Monoclinic Zr2Pt3SSe9 from first principles

This crystal was built from Sn2Pt3SSe9 (Cm; itself made from PtSe2 by substitution) by replacing Sn by Zr.

Method
Structure relaxed by HSE06+D3 in the program VASP. Also run on that structure: r2SCAN+rVV10 (VASP). Relaxed separately: r2SCAN+D3(BJ) (VASP).

Computing times, on virtual CPUs of a shared Intel Xeon server
Method | k-points | One run
HSE06+D3 (VASP) | 3×2×3 | 11 min on 16 CPUs
r2SCAN+D3(BJ) (VASP) | 9×4×9 | 3.9 min on 16 CPUs
r2SCAN+rVV10 (VASP) | 9×4×9 | 4.5 min on 16 CPUs
rMS-RPBEl (VASP) | 9×4×9 | 4.3 min on 16 CPUs
One run is the wall time to compute the 15-atom cell from scratch, at fixed geometry with those k-points, plus any analysis of its bands, orbitals and charges, which differs between methods. Semilocal runs correct the energies, forces and stresses of HSE06+D3 (VASP) for a coarse k-mesh, and a single run's time leaves them out.

Spin-orbit coupling is left out of the properties listed below, though the crystal holds Pt. The formation energy's elemental references include the S8 molecule. HSE06+D3 (VASP): In tests on layered crystals, this functional mostly had a layer's own lattice within 1%, but put the layers 2 to 3% too far apart. The HSE06+D3 k-mesh is coarse, which can put its gap about 0.1 eV off.

Properties
Method | Band gap (eV) | Formation energy (eV/atom) | Volume per atom (Å³) | Harmonic-mean electron mass (m_e)
HSE06+D3 | 1.00 | n/a | 22.72 | n/a
r2SCAN+D3(BJ) | 0.54 | −0.866 | 22.58 | 0.685
r2SCAN+rVV10 | 0.64 | n/a | n/a | n/a

In HSE06+D3 the gap is indirect. Rev-vdW-DF2 in the program VASP disagrees on the band gap, giving 0.22 eV.

Structure
The crystal is monoclinic (Cm). Its primitive cell in fractional coordinates:
a, b, c = 3.705, 8.42, 11.319 Å; α, β, γ = 101.86°, 99.42°, 90°
S 0.3151 0.6306 0.6302
Se 0.8928 0.9935 0.7855
Se 0.7169 0.7964 0.4338
Se 0.2876 0.1856 0.5752
Se 0.1227 0.0454 0.2454
Se 0.6756 0.3822 0.3512
Se 0.5111 0.1882 0.0222
Se 0.0905 0.5842 0.181
Se 0.9151 0.3993 0.8302
Se 0.4771 0.774 0.9542
Zr 0.793 0.4261 0.5861
Zr 0.5951 0.8212 0.1902
Pt 0.0034 0.9863 0.0068
Pt 0.4009 0.1951 0.8017
Pt 0.2032 0.5918 0.4064